Mg10PdNi3 (P63/mmc)

The starting structure is that of Mg5Pd2 (P63/mmc), with the Pd on one of its sites replaced by Ni.

VASP relaxed the atoms and the lattice in PBE, with PBE PAW potentials (Mg, Ni_pv, Pd), a 520 eV cutoff, Gaussian smearing of 0.1 eV and 4×4×3 k-points along the computed cell's own vectors. The spins are collinear and spin–orbit coupling is left out, so no moment has an orbital part. An atom's moment is the part within a sphere round it, so the atoms' moments needn't add up to the cell's.

Computing times, on virtual CPUs of a shared Intel Xeon server
Method | k-points | Work | Runs | Total CPU time
PBE (VASP) | 4×4×3 | 1 cell of 28 atoms, relaxed | 6 | 2.7 h
A total includes any relaxation, mostly from another method's geometry, and further runs for band edges, spin states, other properties or references, whose cells and meshes can differ.

The PBE formation energy is against the pure elements, each relaxed by the same method, and has no fitted corrections. In a test on known compounds, such values lay typically 0.05 eV per atom from measured enthalpies, and over 0.18 in one case of ten. It doesn't show whether the crystal is stable against other compounds.

The crystal is hexagonal, P63/mmc (No. 194), with a = 8.449 Å, c = 8.211 Å. These and the sites are of the conventional cell, and the computed one has 28 atoms.

Element | Site | Position | Spin moment in PBE (μB)
Mg | 2a | 0, 0, 0 | 0.00
Mg | 6h | 0.0819, 0.5409, 1/4 | 0.00
Mg | 12k | 0.3836, 0.1918, 0.0593 | 0.00
Ni | 6h | 0.1156, 0.2312, 1/4 | 0.00
Pd | 2d | 2/3, 1/3, 1/4 | 0.00

Property | Method and value
Net spin moment of the 28-atom cell | PBE gives 0.00 μB
Formation energy | PBE gives −0.202 eV/atom
Volume | PBE gives 18.13 Å³ per atom

In PBE the state given has no atom with a moment of 0.1 μB or more, and no gap or one of under 0.1 eV. Its spins started with sizes of 1.5 μB on Ni. The crystal was first relaxed from a start with parallel spins, and two other patterns of signs were then tried at that geometry. Both ended with much the same moments as the first. An order that wasn't tried may lie lower. The relaxation kept the symmetry of the atoms and their starting spins. Any distortions of under 0.02 Å were then averaged out.